Relaxed structures: CaCuO2

In CaCuO2, a fraction x of the Cu atoms was replaced by Fe. Every composition used one cell of 12 atoms with 3 of these sites, and the atoms and the lattice relaxed.

CaCuO2 (Cmmm), relaxed in r2SCAN+rVV10:
{"group": "Cmmm", "cell": {"a": 5.407, "b": 5.408, "c": 3.143}, "sites": [["Ca", "2a", 0, 0, 0], ["Cu", "2c", 0, 0.5, 0.5], ["O", "4f", 0.25, 0.25, 0.5]]}

Ca3FeCu2O6 (C2/m), spin-polarized, relaxed in r2SCAN+rVV10:
{"group": "C2/m", "cell": {"a": 8.304, "b": 5.434, "c": 6.293, "beta": 100.71}, "sites": [["Ca", "2a", 0, 0, 0], ["Ca", "4i", 0.1662, 0.5, 0.6757], ["Cu", "4i", 0.1691, 0.5, 0.1716], ["Fe", "2c", 0, 0, 0.5], ["O", "4e", 0.25, 0.25, 0], ["O", "8j", 0.0809, 0.2411, 0.3404]]}

Ca3FeCu2O6 (C2/m), spin-polarized, relaxed in HSE06:
{"group": "C2/m", "cell": {"a": 8.371, "b": 5.476, "c": 6.343, "beta": 100.57}, "sites": [["Ca", "2a", 0, 0, 0], ["Ca", "4i", 0.1665, 0.5, 0.6782], ["Cu", "4i", 0.1683, 0.5, 0.171], ["Fe", "2c", 0, 0, 0.5], ["O", "4e", 0.25, 0.25, 0], ["O", "8j", 0.0793, 0.2374, 0.3438]]}

Ca3Fe2CuO6 (C2/m), spin-polarized, relaxed in PBEsol:
{"group": "C2/m", "cell": {"a": 8.218, "b": 5.391, "c": 6.274, "beta": 100.34}, "sites": [["Ca", "2a", 0, 0, 0], ["Ca", "4i", 0.1683, 0.5, 0.6588], ["Cu", "2c", 0, 0, 0.5], ["Fe", "4i", 0.1543, 0.5, 0.1514], ["O", "4e", 0.25, 0.25, 0], ["O", "8j", 0.0865, 0.2588, 0.3255]]}

CaFeO2 (C2/m), spin-polarized, relaxed in r2SCAN:
{"group": "C2/m", "cell": {"a": 5.48, "b": 5.48, "c": 3.16, "beta": 90.05}, "sites": [["Ca", "2a", 0, 0, 0], ["Fe", "2d", 0, 0.5, 0.5], ["O", "4f", 0.25, 0.25, 0.5]]}

CaFeO2 (C2/m), spin-polarized, relaxed in PBEsol:
{"group": "C2/m", "cell": {"a": 5.323, "b": 5.324, "c": 3.173, "beta": 90.1}, "sites": [["Ca", "2a", 0, 0, 0], ["Fe", "2d", 0, 0.5, 0.5], ["O", "4f", 0.25, 0.25, 0.5]]}

CaFeO2 (C2/m), spin-polarized, relaxed in r2SCAN+rVV10:
{"group": "C2/m", "cell": {"a": 5.466, "b": 5.466, "c": 3.137, "beta": 90.04}, "sites": [["Ca", "2a", 0, 0, 0], ["Fe", "2d", 0, 0.5, 0.5], ["O", "4f", 0.25, 0.25, 0.5]]}

CaFeO2 (started in C2/m), spin-polarized, relaxed in HSE06:
{"group": "P4/mmm", "cell": {"a": 3.944, "c": 3.218}, "sites": [["Ca", "1a", 0, 0, 0], ["Fe", "1d", 0.5, 0.5, 0.5], ["O", "2e", 0, 0.5, 0.5]]}
